Crystal record: In2GaAl2BAs6 (P1)

In2GaAl2BAs6 was derived from Ga3Al2BAs6 (Cm; itself made from AlAs by substitution) by replacing 66.7% of the Ga by In in an ordered pattern, then rearranging the Al and Ga atoms into a pattern of space group P1.

How was it computed?
VASP relaxed the cell in r2SCAN, with PBE PAW potentials (B, Al, Ga_d, As, In_d), a 520 eV cutoff, Gaussian smearing of 0.02 eV. That geometry also served for the hybrid HSE06 (VASP).

Computing times, on virtual CPUs of a shared Intel Xeon server
Method | k-points | One run
r2SCAN (VASP) | 3×4×2 | not given
r2SCAN (GPAW) | 3×4×2 | 7.6 min on 8 CPUs
LMBJ (VASP) | 3×4×2 | not given
HSE06 (VASP) | 2×2×1 | not given
PBE0 (VASP) | 2×2×1 | not given
One run is the wall time to compute the 24-atom cell from scratch, at fixed geometry with those k-points, plus any analysis of its bands, orbitals and charges, which differs between methods.

What does the calculation predict?
Property | Method and value
Band gap (eV) | r2SCAN gives 0.37, HSE06 gives 0.78
Formation energy (eV/atom) | r2SCAN gives −0.313
Volume per atom (Å³) | r2SCAN gives 22.84
Harmonic-mean electron mass (m_e) | r2SCAN gives 0.077

In r2SCAN the gap is direct in this ordered cell; the valence edge is mainly As p. PBE0 typically makes a semiconductor's gap 0.5 eV too wide. The hybrid PBE0 in the program VASP disagrees on the band gap, giving 1.34 eV. The machine-learned potential PET-OMAD-S+D3(BJ) disagrees on the formation energy, giving −0.107 eV/atom. The tight-binding model GFN1-xTB has no result, as it failed a test of convergence.

What is known of its stability?
At 0 K, the machine-learned potential PET-OMAD-S+D3(BJ) finds no imaginary vibration at the zone centre.

Where are the atoms?
The crystal is triclinic (P1). Its primitive cell in POSCAR format:
In2GaAl2BAs6
1.0
0.0009 -7.9939 0.0009
2.3885 3.9974 -6.5787
8.0732 -2.0001 6.4765
B Al Ga In As
2 4 2 4 12
Direct
0.1688 0.6706 0.6668
0.6692 0.671 0.6664
0.8398 0.3495 0.3401
0.8286 0.825 0.3379
0.327 0.8248 0.338
0.5035 0.504 0.9934
0.3405 0.3514 0.3409
0.0043 0.5053 0.9925
0.994 0.99 0.0006
0.4964 0.9905 0.0008
0.6672 0.1652 0.6615
0.1666 0.1643 0.662
0.1625 0.7649 0.8818
0.6603 0.7611 0.8812
0.8529 0.5018 0.5923
0.352 0.5009 0.5931
0.9985 0.1332 0.2719
0.4987 0.1332 0.2721
0.6717 0.3064 0.9251
0.1716 0.3064 0.9255
0.809 0.9109 0.5854
0.309 0.9107 0.5858
0.5046 0.6308 0.2426
0.0032 0.6281 0.2424